K2Cr9O19 (C2/m)

The starting structure is that of Na2Ti9O19 (C2/m), with Ti replaced by Cr, and Na replaced by K.

Method
VASP relaxed the atoms and the lattice in PBE+U, with PBE PAW potentials (O, K_sv, Cr_pv), a 520 eV cutoff, Gaussian smearing of 0.05 eV, U = 3.7 eV on Cr d and 6×6×2 k-points along the computed cell's own vectors. r2SCAN was run once at that geometry, with no U, from the same starting spins. Its potential for Cr has the 3p shell in the core. The spins are collinear and spin–orbit coupling is left out, so no moment has an orbital part. An atom's moment is the part within a sphere round it, so the atoms' moments needn't add up to the cell's. In a test, such moments on V to Ni lay typically 0.2 to 0.4 μB from measured ordered moments. In a test, a search of spin orders like the one below ended with antiparallel spins for three in four known antiferromagnets, and with parallel ones for seven in eight ferromagnets.

Computing times, on virtual CPUs of a shared Intel Xeon server
Method | k-points | Work | Runs | Total CPU time
PBE+U (VASP) | 6×6×2 | 1 cell of 30 atoms, relaxed | 9 | 21 h
r2SCAN (VASP) | 6×6×2 | 1 cell of 30 atoms, fixed geometry | 1 | 6.6 h
A total includes any relaxation, mostly from another method's geometry, and further runs for band edges, spin states, other properties or references, whose cells and meshes can differ.

In a metal, r2SCAN tends to overstate moments. The PBE+U formation energy is against the pure elements, each relaxed by the same method but with no U on Cr. It includes the fitted corrections of Wang et al. (2021) that the Materials Project uses: −0.687 eV for each O and −1.999 eV for each Cr. In a test on known compounds, such values lay typically 0.05 eV per atom from measured enthalpies, and over 0.18 in one case of ten. It doesn't show whether the crystal is stable against other compounds.

Structure
The crystal is monoclinic (C2/m). Its 30-atom cell in POSCAR format:
K2Cr9O19
1.0
6.2042 -1.9633 0.0927
6.2042 1.9633 0.0927
-3.8297 0 14.5508
O K Cr
19 2 9
Direct
0.7566 0.7566 0.7327
0.8576 0.8576 0.9974
0.9192 0.9192 0.2506
0.6463 0.6463 0.8773
0.0808 0.0808 0.7494
0.1424 0.1424 0.0026
0.3537 0.3537 0.1227
0.0852 0.0852 0.4033
0.6238 0.6238 0.2884
0.2434 0.2434 0.2673
0.8521 0.8521 0.4048
0.731 0.731 0.1423
0.269 0.269 0.8577
0.3762 0.3762 0.7116
0.5 0.5 0.5
0.054 0.054 0.1521
0.946 0.946 0.8479
0.9148 0.9148 0.5967
0.1479 0.1479 0.5952
0.6793 0.6793 0.4737
0.3207 0.3207 0.5263
0.7994 0.7994 0.879
0.2006 0.2006 0.121
0.0817 0.0817 0.2809
0.8877 0.8877 0.1237
0.2226 0.2226 0.7125
0 0 0.5
0.7774 0.7774 0.2875
0.9183 0.9183 0.7191
0.1123 0.1123 0.8763

Spin moments in μB, in the same order of atoms:
PBE+U: −0.08 −0.35 −0.17 −0.18 −0.17 −0.35 −0.18 −0.18 −0.17 −0.08 −0.18 −0.10 −0.10 −0.17 −0.36 −0.15 −0.15 −0.18 −0.18 −0.01 −0.01 2.33 2.33 2.37 2.44 2.31 2.61 2.31 2.37 2.44
r2SCAN: −0.04 −0.33 −0.12 −0.10 −0.12 −0.33 −0.10 −0.13 −0.13 −0.04 −0.13 −0.06 −0.06 −0.13 −0.24 −0.12 −0.12 −0.13 −0.13 0.00 0.00 2.21 2.21 2.28 2.34 2.20 2.38 2.20 2.28 2.34

Results
Property | Method and value
Net spin moment of the 30-atom cell | PBE+U gives 18.00 μB, r2SCAN gives 18.00 μB
Formation energy | PBE+U gives −1.878 eV/atom
Volume | PBE+U gives 11.86 Å³ per atom

In PBE+U the state given has antiparallel spins that don't cancel, and no gap or one of under 0.1 eV. Its spins started with sizes of 4 μB on Cr. The crystal was first relaxed from a start with parallel spins, and two other patterns of signs were then tried at that geometry. The first state is the one given. The nearest other had antiparallel spins that don't cancel, with a net moment of 2.34 μB for this cell, and lay 104 meV per atom of Cr above it. An order that wasn't tried may lie lower. The relaxation kept the symmetry of the atoms and their starting spins. Any distortions of under 0.02 Å were then averaged out.